Computed properties of YScTe2 (R-3m)

YScTe2 was modelled from DyScTe2 (R-3m; itself made from DyS by substitution) by replacing Dy by Y.

How was it computed?
PBEsol: plane-wave DFT (VASP), gave the structure
SevenNet-0: machine-learned potential, relaxed for itself

Computing times, on virtual CPUs of a shared server
Method | k-points | One run
PBEsol (VASP) | 10×10×10 | 80 s on 2 CPUs
SCAN (VASP) | 10×10×10 | 7.9 min on 1 CPU
SevenNet-0 | n/a | under 1 s on 1 CPU
One run is the wall time to compute the 4-atom cell from scratch, at fixed geometry with those k-points, plus any analysis of its bands, orbitals and charges, which differs between methods.

A machine-learned potential finds that this structure, once disturbed, distorts and gains at least 28 meV per atom. The density of states is a broadened average over interpolated bands, and can be 20% or more from the value at the Fermi level itself. The Fermi velocity is from interpolated bands, which at times puts it 10 to 20% too low.

Where are the atoms?
The crystal is trigonal, R-3m (No. 166, hexagonal axes), with a = 4.197 Å, c = 20.676 Å. Its sites are Sc 3a (0, 0, 0); Te 6c (0, 0, 0.2552); Y 3b (0, 0, 1/2).

What is known of its stability?
At 0 K, SevenNet-0 finds it unstable, with imaginary vibration in a supercell of 16 atoms (down to 70i cm⁻¹).

What does the calculation predict?
Property | PBEsol | SevenNet-0
Formation energy (eV/atom) | −1.260 | −1.280
Volume per atom (Å³) | 26.28 | 27.50
Bulk modulus (GPa) | n/a | 58
Density of states at E_F (states/eV per atom) | 0.66 | n/a
Mean Fermi velocity (10⁵ m/s) | 5.5 | n/a

It has no band gap in PBEsol, and the states at the Fermi level are mainly Sc d and Y d.